Relaxed structures from a DFT study of interstitial C in HfSiO4 (I41/amd)

They can include metastable forms and reference structures, such as a clean host or a free molecule. Learned potentials proposed many of the starting structures, and made any amorphous part.

A periodic cell (CHf16O64Si16, charge -1, atomic moments summing to 0.6 μB), relaxed in r2SCAN:
97
Lattice="6.5812 -6.5812 5.9708 6.5812 6.5812 5.9708 -6.5812 -6.5812 5.9708" pbc="T T T"
O 0.875 0.32 0.837
O -1.278 -1.827 2.717
O 1.197 -1.66 2.665
Si -0.034 -1.647 3.727
Hf 3.241 1.651 3.721
O 3.258 -0.414 4.137
O 3.262 -2.847 4.152
O 0.025 -2.84 4.842
O -0.067 -0.401 4.781
Hf -0.002 -4.918 5.234
Si 3.267 -1.627 5.222
O -4.428 -4.728 5.542
O 4.487 -4.873 5.62
O 2.043 1.634 5.648
O 4.473 1.644 5.636
O -2.049 -4.92 5.652
O 2.066 -4.947 5.652
O 2.053 -1.613 6.302
O 4.484 -1.631 6.304
Si -3.296 -4.908 6.7
Si 3.292 -4.924 6.722
Hf -0.025 -1.638 6.703
Hf 6.561 -1.631 6.706
Si 3.262 1.641 6.72
Hf 6.582 4.943 6.694
O -0.012 -6.143 7.141
O -0.01 -3.709 7.144
O 6.599 -3.675 7.145
O 6.557 0.421 7.147
O 6.562 2.834 7.11
C 6.17 -6.25 7.362
O -3.268 -6.14 7.771
O 3.301 -6.131 7.814
O -3.324 -3.714 7.805
O 3.258 -3.699 7.789
O 3.286 0.426 7.8
O 3.236 2.852 7.8
Hf -3.319 -8.23 8.199
Hf 3.297 -8.227 8.201
Si -0.032 -4.928 8.218
Hf 3.262 -1.633 8.22
Si 6.568 1.651 8.214
Si 6.443 -4.787 8.322
O -1.239 -8.225 8.632
O 1.202 -8.214 8.633
O -1.253 -1.678 8.585
O 1.183 -1.637 8.611
O 5.341 -1.638 8.643
O 7.774 -1.625 8.631
O -1.255 -4.933 9.287
O 1.185 -4.932 9.295
O 7.731 -4.864 9.329
O 5.357 1.66 9.296
O 7.786 1.66 9.295
O 5.285 -4.65 9.442
Si -0.019 -8.229 9.708
Hf 3.242 -4.915 9.734
Si -0.048 -1.661 9.675
Si 6.564 -1.619 9.718
Hf 3.286 1.679 9.699
Hf 9.87 1.653 9.722
O 3.264 -9.407 10.091
O 3.287 -6.979 10.125
O 9.821 -2.863 10.11
O 3.265 -2.842 10.093
O 9.873 -0.433 10.129
O 3.25 -0.41 10.152
O -0.034 -2.886 10.734
O -0.115 -0.43 10.708
O -0.013 -9.444 10.785
O -0.027 -7.004 10.783
O 6.602 -2.811 10.828
O 6.567 -0.395 10.781
Hf 0.033 -11.539 11.21
Si 3.266 -8.209 11.185
Hf -0.038 -4.925 11.201
Hf 6.544 -4.901 11.232
Si 3.292 -1.657 11.199
Si 9.849 -1.657 11.202
O 2.042 -4.932 11.624
O 4.473 -4.934 11.666
O 2.053 -8.203 12.271
O 4.48 -8.233 12.263
O 2.117 -1.819 12.286
O 11.043 -1.744 12.283
O 4.522 -1.637 12.263
O 8.629 -1.613 12.277
Si 3.249 -4.936 12.718
Hf 6.575 -1.627 12.709
O 6.55 -6.15 13.105
O 6.573 -3.716 13.12
O 3.245 -6.16 13.784
O 3.281 -3.732 13.806
Hf 3.26 -8.224 14.182
Si 6.56 -4.94 14.194
O 7.784 -4.963 15.258
O 5.341 -4.929 15.257
